Crystal record: BaSrYTaO6 (I-4)

This crystal was derived from Ba2YTaO6 (I4/m) by replacing 50% of the Ba by Sr in an ordered pattern.

How was it computed?
VASP relaxed the cell in HSE06, with PBE PAW potentials (O, Sr_sv, Y_sv, Ba_sv_GW, Ta_pv), a 520 eV cutoff, Gaussian smearing of 0.02 eV, 25% exact exchange screened at 0.2 1/Å, and energies, forces and stresses corrected to twice the k-points along each axis by r2SCAN's change. A copy was also relaxed with r2SCAN (VASP) and the machine-learned potential MACE-MPA-0.

Computing times, on virtual CPUs of a shared Intel Xeon server
Method | k-points | One run
HSE06 (VASP) | 3×3×3 | 7.1 min on 12 CPUs
r2SCAN (VASP) | 6×6×6 | 5.2 min on 2 CPUs
mBJ (VASP) | 6×6×6 | 6.7 min on 2 CPUs
MN12-L (VASP) | 6×6×6 | 19 min on 6 CPUs
DD-r2SCANH (VASP) | 3×3×3 | 6.3 min on 12 CPUs
HSE06+BSE (VASP) | 5×5×5 | 25 min on 16 CPUs
MACE-MPA-0 | n/a | under 1 s on 1 CPU
One run is the wall time to compute the 10-atom cell from scratch, at fixed geometry with those k-points, plus any analysis of its bands, orbitals and charges, which differs between methods. One run of DD-r2SCANH (VASP) leaves out the run for its permittivity. Semilocal runs correct the energies, forces and stresses of HSE06 (VASP) for a coarse k-mesh, and a single run's time leaves them out. The time of a method with +BSE in its name includes its semilocal bands and screening, but not the run whose gap it borrows.

The HSE06 k-mesh is coarse, which can put its gap about 0.05 eV off.

What does the calculation predict?
Property | HSE06 | r2SCAN | MACE-MPA-0
Band gap (eV) | 5.29 | 4.28 | n/a
Formation energy (eV/atom) | −3.324 | −3.504 | −3.312
Volume per atom (Å³) | 14.53 | 14.64 | 15.09

In HSE06 the gap is nearly direct; the conduction edge is mainly Ta d and Y d. Excitons were added by the Bethe-Salpeter equation (HSE06+BSE, in VASP), on PBEsol bands moved rigidly to the gap of HSE06. In tests, such excitons' binding energies lay up to 35% above those of published calculations. The ions are held still. In a polar crystal their screening weakens the real binding, at times severalfold if it is well under 1 eV. The equation's k-mesh and limited bands can put its refractive index 5% off, or 10% near the absorption edge. HSE06's gap is often 1 to 3 eV too narrow in a wide-gap crystal, and about 1 eV in a thin film, which puts the excitons too low by as much, and an index up to 15% too high. In HSE06+BSE, the lowest direct exciton's binding energy is 0.71 eV, the lowest bright exciton's energy is 4.80 eV and the mean refractive index at 589 nm is 2.17. The binding energy counts from the smallest direct gap, and that exciton is dark or weak.

What is known of its stability?
At 0 K, PBEsol in the program VASP finds it unstable, with imaginary vibration at the zone centre (down to 67i cm⁻¹).

Where are the atoms?
{"space_group": "I-4 (No. 82)", "abc_angstrom": [5.867, 5.867, 8.445], "angles": [90, 90, 90], "sites": [["O", "4e", 0, 0, 0.2638], ["O", "8g", 0.2167, 0.3136, 0.01], ["Y", "2a", 0, 0, 0], ["Sr", "2c", 0, 0.5, 0.25], ["Ba", "2d", 0.5, 0, 0.25], ["Ta", "2b", 0, 0, 0.5]]}

Sr has 8 O at 2.63 to 2.94 Å.